Relaxed structures: Rh3Co2

In Rh3Co2, every Rh atom was replaced by Ni, Pd, Ir or Pt. Each began in the structure of Rh3Co2, and the atoms and the lattice relaxed within its symmetry.

Rh3Co2 (Cmmm), spin-polarized, relaxed in BEEF-vdW (VASP):
{"group": "Cmmm", "cell": {"a": 3.998, "b": 12.485, "c": 2.656}, "sites": [["Co", "4i", 0, 0.203, 0], ["Rh", "2a", 0, 0, 0], ["Rh", "4j", 0, 0.3868, 0.5]]}

Rh3Co2 (Cmmm), spin-polarized, relaxed in r2SCAN (our DFT code) (doubtful):
{"group": "Cmmm", "cell": {"a": 3.988, "b": 12.301, "c": 2.632}, "sites": [["Co", "4i", 0, 0.2034, 0], ["Rh", "2a", 0, 0, 0], ["Rh", "4j", 0, 0.3871, 0.5]]}

Rh3Co2 (Cmmm), spin-polarized, relaxed in HSE06 (our DFT code) (doubtful):
{"group": "Cmmm", "cell": {"a": 3.99, "b": 12.527, "c": 2.65}, "sites": [["Co", "4i", 0, 0.2009, 0], ["Rh", "2a", 0, 0, 0], ["Rh", "4j", 0, 0.3908, 0.5]]}

Ni3Co2 (Cmmm), spin-polarized, unstable to distortion according to a learned potential, relaxed in BEEF-vdW (VASP):
{"group": "Cmmm", "cell": {"a": 3.86, "b": 11.858, "c": 2.451}, "sites": [["Co", "4i", 0, 0.1989, 0], ["Ni", "2a", 0, 0, 0], ["Ni", "4j", 0, 0.3935, 0.5]]}

Ni3Co2 (Cmmm), spin-polarized, unstable to distortion according to a learned potential, relaxed in r2SCAN (our DFT code):
{"group": "Cmmm", "cell": {"a": 3.814, "b": 11.756, "c": 2.407}, "sites": [["Co", "4i", 0, 0.1982, 0], ["Ni", "2a", 0, 0, 0], ["Ni", "4j", 0, 0.3947, 0.5]]}

Ni3Co2 (Cmmm), spin-polarized, unstable to distortion according to a learned potential, relaxed in HSE06 (our DFT code):
{"group": "Cmmm", "cell": {"a": 3.921, "b": 11.91, "c": 2.409}, "sites": [["Co", "4i", 0, 0.2002, 0], ["Ni", "2a", 0, 0, 0], ["Ni", "4j", 0, 0.3972, 0.5]]}

Pd3Co2 (Cmmm), spin-polarized, relaxed in BEEF-vdW (VASP):
{"group": "Cmmm", "cell": {"a": 4.076, "b": 12.706, "c": 2.725}, "sites": [["Co", "4i", 0, 0.2033, 0], ["Pd", "2a", 0, 0, 0], ["Pd", "4j", 0, 0.384, 0.5]]}

Pd3Co2 (Cmmm), spin-polarized, relaxed in r2SCAN (our DFT code):
{"group": "Cmmm", "cell": {"a": 4.033, "b": 12.555, "c": 2.673}, "sites": [["Co", "4i", 0, 0.2024, 0], ["Pd", "2a", 0, 0, 0], ["Pd", "4j", 0, 0.3849, 0.5]]}

Pd3Co2 (Cmmm), spin-polarized, relaxed in HSE06 (our DFT code):
{"group": "Cmmm", "cell": {"a": 4.25, "b": 12.559, "c": 2.683}, "sites": [["Co", "4i", 0, 0.1993, 0], ["Pd", "2a", 0, 0, 0], ["Pd", "4j", 0, 0.3849, 0.5]]}

Ir3Co2 (Cmmm), spin-polarized, relaxed in BEEF-vdW (VASP):
{"group": "Cmmm", "cell": {"a": 3.964, "b": 12.555, "c": 2.677}, "sites": [["Co", "4i", 0, 0.203, 0], ["Ir", "2a", 0, 0, 0], ["Ir", "4j", 0, 0.3883, 0.5]]}

Ir3Co2 (Cmmm), spin-polarized, relaxed in r2SCAN (our DFT code) (doubtful):
{"group": "Cmmm", "cell": {"a": 3.928, "b": 12.45, "c": 2.656}, "sites": [["Co", "4i", 0, 0.2038, 0], ["Ir", "2a", 0, 0, 0], ["Ir", "4j", 0, 0.3888, 0.5]]}

Ir3Co2 (Cmmm), spin-polarized, relaxed in HSE06 (our DFT code):
{"group": "Cmmm", "cell": {"a": 3.945, "b": 12.793, "c": 2.662}, "sites": [["Co", "4i", 0, 0.2006, 0], ["Ir", "2a", 0, 0, 0], ["Ir", "4j", 0, 0.3961, 0.5]]}

Pt3Co2 (Cmmm), spin-polarized, relaxed in BEEF-vdW (VASP):
{"group": "Cmmm", "cell": {"a": 4.071, "b": 12.814, "c": 2.729}, "sites": [["Co", "4i", 0, 0.2024, 0], ["Pt", "2a", 0, 0, 0], ["Pt", "4j", 0, 0.3823, 0.5]]}

Pt3Co2 (Cmmm), spin-polarized, relaxed in r2SCAN (our DFT code):
{"group": "Cmmm", "cell": {"a": 4.029, "b": 12.679, "c": 2.694}, "sites": [["Co", "4i", 0, 0.202, 0], ["Pt", "2a", 0, 0, 0], ["Pt", "4j", 0, 0.3827, 0.5]]}

Pt3Co2 (Cmmm), spin-polarized, relaxed in HSE06 (our DFT code):
{"group": "Cmmm", "cell": {"a": 4.203, "b": 12.66, "c": 2.698}, "sites": [["Co", "4i", 0, 0.2003, 0], ["Pt", "2a", 0, 0, 0], ["Pt", "4j", 0, 0.3848, 0.5]]}

Ni3Co2 (Cmmm), held on the lattice of Rh3Co2, spin-polarized, relaxed in PBEsol (our DFT code):
{"group": "Cmmm", "cell": {"a": 3.9, "b": 12.273, "c": 2.604}, "sites": [["Co", "4i", 0, 0.1988, 0], ["Ni", "2a", 0, 0, 0], ["Ni", "4j", 0, 0.3904, 0.5]]}

Ni3Co2 (Cmmm), held on the lattice of Rh3Co2, spin-polarized, relaxed in BEEF-vdW (VASP):
{"group": "Cmmm", "cell": {"a": 3.998, "b": 12.483, "c": 2.656}, "sites": [["Co", "4i", 0, 0.1989, 0], ["Ni", "2a", 0, 0, 0], ["Ni", "4j", 0, 0.3902, 0.5]]}

Ni3Co2 (Cmmm), held on the lattice of Rh3Co2, spin-polarized, relaxed in r2SCAN (our DFT code):
{"group": "Cmmm", "cell": {"a": 3.988, "b": 12.302, "c": 2.632}, "sites": [["Co", "4i", 0, 0.1984, 0], ["Ni", "2a", 0, 0, 0], ["Ni", "4j", 0, 0.3928, 0.5]]}
